Relaxed structures: GaAlP2

In GaAlP2, every P atom was replaced by N, As or Sb. Each began in the structure of GaAlP2, and the atoms and the lattice relaxed within its symmetry.

GaAlP2 (P3m1), relaxed in PBEsol+D3(BJ) (GPAW):
{"group": "P3m1", "cell": {"a": 3.846, "c": 18.822}, "sites": [["Al", "1a", 0, 0, 0.0003], ["Al", "1b", "1/3", "2/3", 0.1666], ["Al", "1c", "2/3", "1/3", 0.3332], ["Ga", "1a", 0, 0, 0.4998], ["Ga", "1b", "1/3", "2/3", 0.6668], ["Ga", "1c", "2/3", "1/3", 0.8335], ["P", "1a", 0, 0, 0.3743], ["P", "1a", 0, 0, 0.8756], ["P", "1b", "1/3", "2/3", 0.0416], ["P", "1b", "1/3", "2/3", 0.5416], ["P", "1c", "2/3", "1/3", 0.2082], ["P", "1c", "2/3", "1/3", 0.7084]]}

GaAlN2 (P3m1), relaxed in r2SCAN (our DFT code):
{"group": "P3m1", "cell": {"a": 3.135, "c": 15.368}, "sites": [["Al", "1a", 0, 0, 0.0034], ["Al", "1b", "1/3", "2/3", 0.1665], ["Al", "1c", "2/3", "1/3", 0.33], ["Ga", "1a", 0, 0, 0.4965], ["Ga", "1b", "1/3", "2/3", 0.6668], ["Ga", "1c", "2/3", "1/3", 0.8367], ["N", "1a", 0, 0, 0.3691], ["N", "1a", 0, 0, 0.8809], ["N", "1b", "1/3", "2/3", 0.0433], ["N", "1b", "1/3", "2/3", 0.5402], ["N", "1c", "2/3", "1/3", 0.2067], ["N", "1c", "2/3", "1/3", 0.7102]]}

GaAlSb2 (P3m1), relaxed in r2SCAN (our DFT code):
{"group": "P3m1", "cell": {"a": 4.354, "c": 21.304}, "sites": [["Al", "1a", 0, 0, 0.9992], ["Al", "1b", "1/3", "2/3", 0.1667], ["Al", "1c", "2/3", "1/3", 0.3344], ["Ga", "1a", 0, 0, 0.501], ["Ga", "1b", "1/3", "2/3", 0.6667], ["Ga", "1c", "2/3", "1/3", 0.8323], ["Sb", "1a", 0, 0, 0.3762], ["Sb", "1a", 0, 0, 0.8737], ["Sb", "1b", "1/3", "2/3", 0.0412], ["Sb", "1b", "1/3", "2/3", 0.5421], ["Sb", "1c", "2/3", "1/3", 0.2088], ["Sb", "1c", "2/3", "1/3", 0.7078]]}

GaAlSb2 (P3m1), relaxed in PBEsol+D3(BJ) (GPAW):
{"group": "P3m1", "cell": {"a": 4.293, "c": 20.994}, "sites": [["Al", "1a", 0, 0, 0.9991], ["Al", "1b", "1/3", "2/3", 0.1666], ["Al", "1c", "2/3", "1/3", 0.3344], ["Ga", "1a", 0, 0, 0.5011], ["Ga", "1b", "1/3", "2/3", 0.6668], ["Ga", "1c", "2/3", "1/3", 0.8323], ["Sb", "1a", 0, 0, 0.3762], ["Sb", "1a", 0, 0, 0.8736], ["Sb", "1b", "1/3", "2/3", 0.0411], ["Sb", "1b", "1/3", "2/3", 0.5421], ["Sb", "1c", "2/3", "1/3", 0.2088], ["Sb", "1c", "2/3", "1/3", 0.7078]]}

GaAlAs2 (P3m1), held on the lattice of GaAlP2, relaxed in r2SCAN (our DFT code):
{"group": "P3m1", "cell": {"a": 3.865, "c": 18.926}, "sites": [["Al", "1a", 0, 0, 0.9998], ["Al", "1b", "1/3", "2/3", 0.1667], ["Al", "1c", "2/3", "1/3", 0.3338], ["As", "1a", 0, 0, 0.3753], ["As", "1a", 0, 0, 0.8746], ["As", "1b", "1/3", "2/3", 0.0414], ["As", "1b", "1/3", "2/3", 0.5419], ["As", "1c", "2/3", "1/3", 0.2085], ["As", "1c", "2/3", "1/3", 0.7081], ["Ga", "1a", 0, 0, 0.5004], ["Ga", "1b", "1/3", "2/3", 0.6667], ["Ga", "1c", "2/3", "1/3", 0.8328]]}

GaAlAs2 (P3m1), held on the lattice of GaAlP2, relaxed in PBEsol (our DFT code):
{"group": "P3m1", "cell": {"a": 3.858, "c": 18.889}, "sites": [["Al", "1a", 0, 0, 0.9996], ["Al", "1b", "1/3", "2/3", 0.1666], ["Al", "1c", "2/3", "1/3", 0.3339], ["As", "1a", 0, 0, 0.3755], ["As", "1a", 0, 0, 0.8744], ["As", "1b", "1/3", "2/3", 0.0413], ["As", "1b", "1/3", "2/3", 0.542], ["As", "1c", "2/3", "1/3", 0.2086], ["As", "1c", "2/3", "1/3", 0.708], ["Ga", "1a", 0, 0, 0.5005], ["Ga", "1b", "1/3", "2/3", 0.6668], ["Ga", "1c", "2/3", "1/3", 0.8328]]}
